Relaxed structures: Sc2Pd2Ge3

Films of Sc2Pd2Ge3 were cut with (010) or (110) faces. Each has the bulk's composition, and bare surfaces. Indices refer to the conventional cell of the ordered crystal (Cmcm). The in-plane lattice was held at the bulk's, and all atoms relaxed.

The (010) surface of Sc2Pd2Ge3 (Cmcm), 8.8 Å film, relaxed in r2SCAN:
14
Lattice="6.9221 0 0 0 4.0272 0 0 0 19.9321" pbc="T T F"
Ge 3.837 2.013 6.539
Ge 6.546 2.013 6.539
Sc 1.731 4.026 6.876
Sc 5.192 4.026 8.03
Pd 0.36 2.013 8.938
Pd 3.101 2.013 8.938
Ge 1.731 4.026 9.722
Ge 5.192 2.013 10.21
Pd 3.821 4.026 10.994
Pd 6.562 4.026 10.994
Sc 1.731 2.013 11.902
Sc 5.192 2.013 13.056
Ge 0.376 4.026 13.393
Ge 3.085 4.026 13.393

The (010) surface of Sc2Pd2Ge3 (Cmcm), 8.8 Å film, relaxed in PBEsol:
14
Lattice="6.8903 0 0 0 3.9889 0 0 0 19.9321" pbc="T T F"
Ge 3.812 1.994 6.55
Ge 6.523 1.994 6.55
Sc 1.723 3.988 6.907
Sc 5.168 3.988 8.062
Pd 0.357 1.994 8.946
Pd 3.088 1.994 8.946
Ge 1.723 3.988 9.717
Ge 5.168 1.994 10.215
Pd 3.802 3.988 10.986
Pd 6.533 3.988 10.986
Sc 1.723 1.994 11.87
Sc 5.168 1.994 13.025
Ge 0.367 3.988 13.382
Ge 3.078 3.988 13.382

The (110) surface of Sc2Pd2Ge3 (Cmcm), 7.8 Å film, relaxed in r2SCAN:
28
Lattice="6.9221 0 0 0 9.0406 0 0 0 20.3713" pbc="T T F"
Ge 1.731 3.847 6.822
Sc 1.731 1.092 7.113
Sc 5.192 2.761 7.176
Pd 3.738 5.232 7.577
Pd 6.645 5.232 7.577
Ge 0.485 7.557 7.571
Ge 2.976 7.557 7.571
Ge 3.953 0.512 8.655
Ge 6.43 0.512 8.655
Pd 0.34 2.855 8.911
Pd 3.121 2.855 8.911
Ge 5.192 4.388 9.385
Sc 1.731 5.421 9.409
Sc 5.192 7.268 9.995
Sc 1.731 9.034 10.376
Sc 5.192 1.84 10.962
Ge 1.731 2.873 10.987
Pd 3.801 4.406 11.46
Pd 6.582 4.406 11.46
Ge 0.492 6.749 11.716
Ge 2.969 6.749 11.716
Pd 0.277 2.029 12.795
Pd 3.184 2.029 12.795
Ge 3.946 8.744 12.8
Ge 6.437 8.744 12.8
Sc 1.731 4.501 13.195
Sc 5.192 6.169 13.258
Ge 5.192 3.414 13.549

The (110) surface of Sc2Pd2Ge3 (Cmcm), 7.8 Å film, relaxed in PBEsol:
28
Lattice="6.8903 0 0 0 8.9898 0 0 0 20.3713" pbc="T T F"
Ge 1.723 3.84 6.851
Sc 1.723 1.085 7.143
Sc 5.168 2.734 7.185
Pd 3.731 5.201 7.598
Pd 6.604 5.201 7.598
Ge 0.478 7.506 7.599
Ge 2.968 7.506 7.599
Ge 3.93 0.516 8.677
Ge 6.405 0.516 8.677
Pd 0.34 2.846 8.921
Pd 3.105 2.846 8.921
Ge 5.168 4.351 9.393
Sc 1.723 5.403 9.425
Sc 5.168 7.229 9.994
Sc 1.723 8.982 10.377
Sc 5.168 1.818 10.946
Ge 1.723 2.869 10.978
Pd 3.785 4.374 11.45
Pd 6.55 4.374 11.45
Ge 0.485 6.704 11.695
Ge 2.96 6.704 11.695
Pd 0.286 2.019 12.773
Pd 3.159 2.019 12.773
Ge 3.923 8.704 12.773
Ge 6.413 8.704 12.773
Sc 1.723 4.486 13.186
Sc 5.168 6.135 13.228
Ge 5.168 3.38 13.52
